Hexagonal ScRh6AsP3 from first principles

The starting structure is that of ScRh6P4 (P-6), with 1/4 of the P replaced by As in one ordered arrangement.

Method
We optimised the atoms and lattice with plane-wave PBE in Quantum ESPRESSO, keeping the symmetry. For comparison we relaxed it with the machine-learned potential MACE-MPA-0.

Computing times, on virtual CPUs of a shared server
Method | k-points | One run
PBE (Quantum ESPRESSO) | 5×5×8 | 2.4 min on 8 CPUs
SCAN (VASP) | 5×5×8 | not given
MACE-MPA-0 | n/a | under 1 s on 1 CPU
One run is the wall time to compute the 11-atom cell from scratch, at fixed geometry with those k-points, plus any analysis of its bands, orbitals and charges, which differs between methods.

The density of states is a broadened average over interpolated bands, and can be 20% or more from the value at the Fermi level itself. The formation energy's elemental references include orthorhombic P.

Structure
The crystal is hexagonal (P-6). Its primitive cell in extended XYZ format, in Å:
11
Lattice="7.0964 0 0 -3.5482 6.1457 0 0 0 3.7115" pbc="T T T"
P 0.094 2.239 1.856
P -1.656 4.945 1.856
P 1.562 5.107 1.856
Sc 0 0 0
As 3.548 2.049 0
Rh 0.299 5.691 0
Rh 1.231 3.041 0
Rh -1.53 3.559 0
Rh 3.39 3.811 1.856
Rh 5.154 1.304 1.856
Rh 2.101 1.031 1.856

Properties
Method | Formation energy (eV/atom) | Volume per atom (Å³) | Bulk modulus (GPa) | Density of states within 0.4 eV of E_F (states/eV per atom)
PBE | −0.815 | 14.71 | n/a | 0.48
MACE-MPA-0 | −0.835 | 14.55 | 181 | n/a

It has no band gap in PBE, and the states at the Fermi level are mainly Rh d.

Stability
At 0 K, MACE-MPA-0 finds no imaginary vibration in a supercell of 22 atoms.